Crystal record: In2GaTe2Se (Imm2)

The starting structure is that of InTe (Fm-3m), with 1/3 of the In replaced by Ga and 1/3 of the Te replaced by Se in one ordered arrangement.

Our DFT code relaxed the cell in r2SCAN, with our DFT code's soft PAW datasets, plane waves to 500 eV, Gaussian smearing of 0.1 eV. A copy was also relaxed with PBEsol (our DFT code) and the machine-learned potential PET-OMAD-S.

Computing times, on virtual CPUs of a shared AMD EPYC server
Method | k-points | One run
r2SCAN (our DFT code) | 10×10×10 | 1.8 min on 2 CPUs
r2SCAN (VASP) | 10×10×10 | not given
PBEsol (our DFT code) | 10×10×10 | 2 min on 2 CPUs
MS-PBEl (VASP) | 10×10×10 | not given
HSE06 (our DFT code) | 10×10×10 | 87 s on 16 CPUs
PET-OMAD-S | n/a | under 1 s on 1 CPU
One run is the wall time to compute the 6-atom cell from scratch, at fixed geometry with those k-points, plus any analysis of its bands, orbitals and charges, which differs between methods.

The density of states is a broadened average over interpolated bands, and can be 20% or more from the value at the Fermi level itself.

data_In2GaTe2Se
_symmetry_space_group_name_H-M 'Imm2'
_symmetry_Int_Tables_number 44
_cell_length_a 4.259
_cell_length_b 6.026
_cell_length_c 12.672
_cell_angle_alpha 90
_cell_angle_beta 90
_cell_angle_gamma 90
loop_
_atom_site_label
_atom_site_fract_x
_atom_site_fract_y
_atom_site_fract_z
Ga1 0 0 0.6557
Se1 0 0.5 0.0011
In1 0 0 0.9993
In2 0 0 0.3481
Te1 0.5 0 0.166
Te2 0 0.5 0.3298

Property | r2SCAN | PBEsol | PET-OMAD-S
Formation energy (eV/atom) | −0.373 | −0.302 | −0.310
Volume per atom (Å³) | 27.10 | 26.16 | 26.03
Bulk modulus (GPa) | n/a | n/a | 49
Density of states at E_F (states/eV per atom) | 0.39 | 0.41 | n/a

It has no band gap in r2SCAN. It has none in HSE06 either.

At 0 K, PET-OMAD-S finds no imaginary vibration in a supercell of 24 atoms.